Relaxed structures: RhCo8

Films of RhCo8 with (100) faces were cut to different thicknesses. Each has the bulk's composition, and bare surfaces. Indices refer to the conventional cell of the ordered crystal (I4/mmm). On the cubic axes of the simpler crystal in which Co and Rh aren't told apart, (100) is of the type {110}. The in-plane lattice was held at the bulk's, and all atoms relaxed.

RhCo8 (I4/mmm), spin-polarized, relaxed in r2SCAN:
{"group": "I4/mmm", "cell": {"a": 7.572, "c": 3.542}, "sites": [["Co", "8h", 0.1703, 0.1703, 0.5], ["Co", "8i", 0, 0.3368, 0], ["Rh", "2a", 0, 0, 0]]}

The (100) surface of RhCo8 (I4/mmm), 3.7 Å film, spin-polarized, relaxed in PBEsol:
9
Lattice="7.464 0 0 0 3.5065 0 0 0 15.5603" pbc="T T F"
Co 2.395 0 6.635
Co 5.069 0 6.635
Co 0 0 6.657
Co 1.21 1.753 7.78
Rh 3.732 1.753 7.78
Co 6.254 1.753 7.78
Co 0 0 8.903
Co 2.395 0 8.926
Co 5.069 0 8.926

The (100) surface of RhCo8 (I4/mmm), 3.7 Å film, spin-polarized, relaxed in r2SCAN:
9
Lattice="7.5721 0 0 0 3.5423 0 0 0 15.5603" pbc="T T F"
Co 2.435 0 6.646
Co 5.137 0 6.646
Co 0 0 6.669
Co 1.229 1.771 7.78
Rh 3.786 1.771 7.78
Co 6.343 1.771 7.78
Co 0 0 8.891
Co 2.435 0 8.914
Co 5.137 0 8.914

The (100) surface of RhCo8 (I4/mmm), 7.5 Å film, spin-polarized, relaxed in PBEsol:
18
Lattice="7.464 0 0 0 3.5065 0 0 0 19.2922" pbc="T T F"
Co 2.375 0 6.645
Co 5.089 0 6.645
Co 0 0 6.731
Rh 3.732 1.753 7.656
Co 1.209 1.753 7.774
Co 6.255 1.753 7.774
Co 2.455 0 9.043
Co 5.008 0 9.043
Co 0 0 9.056
Co 1.276 1.753 10.249
Co 3.732 1.753 10.237
Co 6.187 1.753 10.249
Co 2.523 0 11.518
Co 4.941 0 11.518
Rh 0 0 11.636
Co 1.357 1.753 12.647
Co 3.732 1.753 12.561
Co 6.107 1.753 12.647

The (100) surface of RhCo8 (I4/mmm), 7.5 Å film, spin-polarized, relaxed in r2SCAN:
18
Lattice="7.5721 0 0 0 3.5423 0 0 0 19.2922" pbc="T T F"
Co 2.363 0 6.608
Co 5.209 0 6.608
Co 0 0 6.778
Rh 3.786 1.771 7.603
Co 1.233 1.771 7.787
Co 6.339 1.771 7.787
Co 2.5 0 9.023
Co 5.072 0 9.023
Co 0 0 9.099
Co 3.786 1.771 10.193
Co 1.286 1.771 10.269
Co 6.286 1.771 10.269
Co 2.553 0 11.505
Co 5.02 0 11.505
Rh 0 0 11.689
Co 3.786 1.771 12.514
Co 1.423 1.771 12.684
Co 6.149 1.771 12.684

The (100) surface of RhCo8 (I4/mmm), 11.2 Å film, spin-polarized, relaxed in PBEsol:
27
Lattice="7.464 0 0 0 3.5065 0 0 0 23.0241" pbc="T T F"
Co 0 0 6.7
Co 2.385 0 6.653
Co 5.079 0 6.653
Rh 3.732 1.753 7.685
Co 1.208 1.753 7.767
Co 6.256 1.753 7.767
Co 0 0 9.012
Co 2.454 0 9.056
Co 5.01 0 9.056
Co 1.286 1.753 10.234
Co 6.178 1.753 10.234
Co 3.732 1.753 10.28
Rh 0 0 11.512
Co 2.529 0 11.512
Co 4.935 0 11.512
Co 3.732 1.753 12.744
Co 1.286 1.753 12.79
Co 6.178 1.753 12.79
Co 0 0 14.012
Co 2.454 0 13.968
Co 5.01 0 13.968
Co 1.208 1.753 15.257
Rh 3.732 1.753 15.339
Co 6.256 1.753 15.257
Co 0 0 16.324
Co 2.385 0 16.371
Co 5.079 0 16.371

The (100) surface of RhCo8 (I4/mmm), 11.2 Å film, spin-polarized, relaxed in r2SCAN:
27
Lattice="7.5721 0 0 0 3.5423 0 0 0 23.0241" pbc="T T F"
Co 2.373 0 6.573
Co 5.199 0 6.573
Co 0 0 6.683
Rh 3.786 1.771 7.603
Co 1.236 1.771 7.733
Co 6.336 1.771 7.733
Co 0 0 9.004
Co 2.51 0 9.002
Co 5.062 0 9.002
Co 1.299 1.771 10.212
Co 3.786 1.771 10.244
Co 6.273 1.771 10.212
Rh 0 0 11.512
Co 2.554 0 11.512
Co 5.019 0 11.512
Co 1.299 1.771 12.812
Co 3.786 1.771 12.78
Co 6.273 1.771 12.812
Co 0 0 14.02
Co 2.51 0 14.022
Co 5.062 0 14.022
Co 1.236 1.771 15.291
Co 6.336 1.771 15.291
Rh 3.786 1.771 15.422
Co 0 0 16.342
Co 2.373 0 16.451
Co 5.199 0 16.451

The (100) surface of RhCo8 (I4/mmm), 14.9 Å film, spin-polarized, relaxed in PBEsol:
36
Lattice="7.464 0 0 0 3.5065 0 0 0 26.7561" pbc="T T F"
Co 2.384 0 6.642
Co 5.08 0 6.642
Co 0 0 6.696
Rh 3.732 1.753 7.673
Co 1.208 1.753 7.76
Co 6.256 1.753 7.76
Co 0 0 9.014
Co 2.455 0 9.045
Co 5.009 0 9.045
Co 1.283 1.753 10.232
Co 6.181 1.753 10.232
Co 3.732 1.753 10.263
Rh 0 0 11.529
Co 2.525 0 11.51
Co 4.939 0 11.51
Co 3.732 1.753 12.705
Co 1.283 1.753 12.798
Co 6.181 1.753 12.798
Co 2.449 0 13.958
Co 5.015 0 13.958
Co 0 0 14.051
Co 1.207 1.753 15.246
Rh 3.732 1.753 15.227
Co 6.257 1.753 15.246
Co 0 0 16.493
Co 2.449 0 16.524
Co 5.015 0 16.524
Co 1.277 1.753 17.711
Co 3.732 1.753 17.742
Co 6.187 1.753 17.711
Co 2.524 0 18.996
Co 4.94 0 18.996
Rh 0 0 19.083
Co 1.348 1.753 20.114
Co 3.732 1.753 20.06
Co 6.116 1.753 20.114

The (100) surface of RhCo8 (I4/mmm), 14.9 Å film, spin-polarized, relaxed in r2SCAN:
36
Lattice="7.5721 0 0 0 3.5423 0 0 0 26.7561" pbc="T T F"
Co 2.371 0 6.551
Co 5.201 0 6.551
Co 0 0 6.67
Rh 3.786 1.771 7.57
Co 1.236 1.771 7.716
Co 6.336 1.771 7.716
Co 0 0 8.991
Co 2.511 0 8.969
Co 5.062 0 8.969
Co 1.296 1.771 10.197
Co 3.786 1.771 10.209
Co 6.276 1.771 10.197
Rh 0 0 11.506
Co 2.55 0 11.479
Co 5.022 0 11.479
Co 3.786 1.771 12.695
Co 1.288 1.771 12.788
Co 6.284 1.771 12.788
Co 2.498 0 13.968
Co 5.075 0 13.968
Co 0 0 14.061
Co 1.236 1.771 15.277
Rh 3.786 1.771 15.25
Co 6.336 1.771 15.277
Co 0 0 16.547
Co 2.49 0 16.559
Co 5.082 0 16.559
Co 1.276 1.771 17.787
Co 3.786 1.771 17.765
Co 6.297 1.771 17.787
Co 2.55 0 19.04
Co 5.022 0 19.04
Rh 0 0 19.186
Co 3.786 1.771 20.086
Co 1.415 1.771 20.205
Co 6.157 1.771 20.205
